Crystal record: SrRhO3 (P63/mmc)

This crystal was built from BaIrO3 (P63/mmc) by replacing Ir by Rh, then replacing Ba by Sr.

VASP relaxed the cell in r2SCAN, with PBE PAW potentials (O, Sr_sv, Rh_pv), a 520 eV cutoff, Gaussian smearing of 0.1 eV. A copy was also relaxed with the hybrid HSE06 (our DFT code) and PBEsol (VASP).

Computing times, on virtual CPUs of a shared AMD EPYC server
Method | k-points | One run
r2SCAN (VASP) | 7×7×7 | not given
PBEsol (VASP) | 7×7×7 | not given
MS-B86bl (VASP) | 7×7×7 | not given
TPSS (VASP) | 7×7×7 | not given
HSE06 (our DFT code) | 7×7×7 | 34 s on 6 CPUs
PBEsol+DMFT (w2dynamics) | 8×8×8 | not given
One run is the wall time to compute the 10-atom cell from scratch, at fixed geometry with those k-points, plus any analysis of its bands, orbitals and charges, which differs between methods. DMFT's k-points and times are for primitive cells, which can have fewer atoms, and one run covers its bands and all the iterations of its loop.

A machine-learned potential finds that this structure, once disturbed, distorts and gains at least 61 meV per atom. In a related crystal, the extinction coefficient at 193 nm still moved on a denser k-mesh. Optical values are for the mean permittivity over polarisations, from direct transitions, broadened by 0.1 eV or more, and lack excitons, local fields and phonons. They have a k-mesh of their own (10×10×10), which can leave them a few per cent off. Free electrons have Gaussian fillings of 0.2 eV here, and an assumed damping of 0.1 eV. In tests on transparent crystals, the index at 589 nm was typically 11% too high in PBEsol and 6% too high in r2SCAN. In tests on known metals, the reflectance of orange or red light was typically 5 points off, but up to 30 in coloured ones such as copper and gold. In tests on known crystals, the index and extinction at 193 nm were typically 0.1 off, and at times 0.6. HSE06 tends to make a metal's bands too wide and its moments too large, so a GGA is often nearer to measurement. The density of states is a broadened average over interpolated bands, and can be 20% or more from the value at the Fermi level itself.

The crystal is hexagonal (P63/mmc). Its primitive cell in extended XYZ format, in Å:
10
Lattice="5.5295 0 0 -2.7648 4.7887 0 0 0 4.9475" pbc="T T T"
O 2.765 3.216 1.237
O 0 1.572 3.711
O -1.403 4.003 3.711
O 4.168 0.786 1.237
O 1.362 0.786 1.237
O 1.403 4.003 3.711
Sr 0 3.192 1.237
Sr 2.765 1.596 3.711
Rh 0 0 0
Rh 0 0 2.474

At 0 K, PBEsol finds it unstable, with imaginary vibration at the zone centre (down to 66i cm⁻¹).

Property | Method and value
Formation energy (eV/atom) | r2SCAN gives −1.828, HSE06 gives −1.587, PBEsol gives −1.721
Volume per atom (Å³) | r2SCAN gives 13.10, HSE06 gives 13.03, PBEsol gives 12.85
Reflectance at 589 nm (%) | r2SCAN gives 16.1, PBEsol gives 19.7
Refractive index at 589 nm | r2SCAN gives 2.33, PBEsol gives 2.59
Extinction coefficient at 193 nm | r2SCAN gives 1.38, PBEsol gives 1.40
Density of states at E_F (states/eV per atom) | r2SCAN gives 0.46, HSE06 gives 0.30, PBEsol gives 0.46

It has no band gap in r2SCAN, and the states at the Fermi level are mainly Rh d and O p. It has none in HSE06 either. Dynamical mean-field theory (PBEsol+DMFT in w2dynamics; U = 4.5 eV and J = 0.67 eV on Rh d; a static U of 8 eV on O p) describes the paramagnet at 600 K. Such results depend on U and J, and some true Mott insulators stay metals. The paramagnet is a Fermi liquid. It has a mass enhancement of 1.1 and no large unscreened d moment.